Crystal record: AgHg2GaO4 (P2/m)

AgHg2GaO4 was modelled from AgCd2FeO4 (P2; itself made from CdMnO2 by substitution) by replacing Fe by Ga, then replacing Cd by Hg.

Method
Structure relaxed by PBEsol in the program VASP. Also run on that structure: mBJ (VASP). Relaxed separately: the machine-learned potential MACE-MPA-0.

Computing times, on virtual CPUs of a shared server
Method | k-points | One run
PBEsol (VASP) | 5×9×6 | 4.8 min on 1 CPU
mBJ (VASP) | 5×9×6 | 2.6 min on 4 CPUs
MACE-MPA-0 | n/a | under 1 s on 1 CPU
One run is the wall time to compute the 8-atom cell from scratch, at fixed geometry with those k-points, plus any analysis of its bands, orbitals and charges, which differs between methods.

An atom moved by 0.9 Å as the cell relaxed, so its bonds may not be those that it was built with. The cell's proportions changed by 31% as it relaxed. A machine-learned potential finds that this structure, once disturbed, distorts and gains at least 18 meV per atom. Spin-orbit coupling is left out of the properties listed below, though the crystal holds Hg.

Structure
{"space_group": "P2/m (No. 10)", "abc_angstrom": [6.171, 3.15, 6.287], "angles": [90, 111.22, 90], "sites": [["O", "2n", 0.6781, 0.5, 0.2807], ["O", "2m", 0.0912, 0, 0.3403], ["Ga", "1f", 0, 0.5, 0.5], ["Ag", "1d", 0.5, 0, 0], ["Hg", "1a", 0, 0, 0], ["Hg", "1h", 0.5, 0.5, 0.5]]}

Ga has 6 O at 1.97 to 2.05 Å; Ag has 4 O at 2.32 Å.

Stability
At 0 K, MACE-MPA-0 finds no imaginary vibration in a supercell of 16 atoms.

Properties
Property | PBEsol | mBJ | MACE-MPA-0
Band gap (eV) | 0.00 | 0.55 | n/a
Formation energy (eV/atom) | −0.717 | n/a | −0.784
Volume per atom (Å³) | 14.24 | n/a | 15.32
Bulk modulus (GPa) | n/a | n/a | 80

It has no band gap in PBEsol.